Relaxed structures: ZrWS4

The amount of Sb in ZrWS4 was varied, by putting it in place of one S atom (next to 5 S, 2 W and 2 Zr) in cells of 24 and 12 atoms. In each cell the atoms and the lattice relaxed.

Sb substituting for S (next to 5 S, 2 W and 2 Zr) in ZrWS4 (Pc), 6.25% Sb, relaxed in r2SCAN (VASP):
24
Lattice="4.9995 0.0922 6.2773 -6.1461 6.19 0.1937 -6.0735 -6.1086 -0.0431" pbc="T T T"
S -2.742 0.045 0.102
Sb -8.671 0.154 0.154
S -6.611 -2.52 0.968
S -6.594 3.72 1.115
W -4.61 -1.162 1.293
W -4.696 5.089 1.596
Zr -2.142 1.945 1.884
Zr -8.219 2.153 2.079
S -6.003 0.458 2.335
S 0.084 0.474 2.372
S -4.112 -2.953 3.022
S -3.334 -0.022 3.214
S -4.032 3.252 3.158
S -9.423 0.141 3.414
S -0.962 -3.482 4.106
S -1.122 2.591 4.199
W -5.221 1.302 4.342
W 0.925 1.242 4.513
Zr -2.657 -1.94 4.894
Zr -2.628 4.357 5.133
S -0.46 -0.346 5.472
S -6.502 -0.212 5.623
S 1.563 -2.992 6.153
S 1.455 3.088 6.23

Sb substituting for S (next to 5 S, 2 W and 2 Zr) in ZrWS4 (Pc), 6.25% Sb, relaxed in PBE (VASP):
24
Lattice="5.0068 0.0821 6.2955 -6.1681 6.1741 0.1949 -6.0954 -6.0936 -0.0232" pbc="T T T"
S -2.763 0.044 0.107
Sb -8.685 0.144 0.175
S -6.635 -2.517 0.972
S -6.617 3.704 1.118
W -4.623 -1.177 1.302
W -4.705 5.059 1.6
Zr -2.156 1.939 1.89
Zr -8.258 2.155 2.106
S -6.034 0.447 2.36
S 0.07 0.457 2.397
S -4.149 -2.963 3.045
S -3.357 -0.031 3.231
S -4.051 3.233 3.18
S -9.466 0.137 3.443
S -0.964 -3.482 4.128
S -1.125 2.583 4.2
W -5.231 1.299 4.369
W 0.929 1.247 4.528
Zr -2.678 -1.957 4.905
Zr -2.641 4.337 5.152
S -0.481 -0.341 5.506
S -6.539 -0.206 5.675
S 1.561 -2.993 6.177
S 1.448 3.098 6.259

Sb substituting for S (next to 5 S, 2 W and 2 Zr) in ZrWS4 (Pc), 12.5% Sb, relaxed in r2SCAN (VASP):
12
Lattice="0.1294 -6.3283 -0.2433 -6.1516 0.141 0.1131 1.1558 -0.2878 -6.3896" pbc="T T T"
Sb -1.452 -0.269 -6.212
S 0.652 -2.772 -5.476
W -3.677 -1.196 -4.834
Zr -0.909 -4.455 -4.583
S -4.809 -5.791 -4.26
S -2.859 -3.108 -3.482
S -2.265 -0.097 -3.014
S 0.15 -3.854 -2.291
W -4.008 -5.115 -2.114
Zr -1.409 -2.122 -1.505
S -5.417 -0.361 -0.718
S -3.325 -3.381 -0.386

Sb substituting for S (next to 5 S, 2 W and 2 Zr) in ZrWS4 (Pc), 12.5% Sb, relaxed in PBE (VASP):
12
Lattice="0.1559 -6.3314 -0.257 -6.1512 0.167 0.1165 1.1594 -0.3051 -6.429" pbc="T T T"
Sb -1.44 -0.293 -6.25
S 0.652 -2.783 -5.521
W -3.69 -1.182 -4.854
Zr -0.916 -4.476 -4.605
S -4.804 -5.772 -4.288
S -2.847 -3.1 -3.507
S -2.267 -0.112 -3.026
S 0.187 -3.858 -2.336
W -3.941 -5.087 -2.158
Zr -1.379 -2.142 -1.525
S -5.422 -0.3 -0.694
S -3.304 -3.38 -0.395
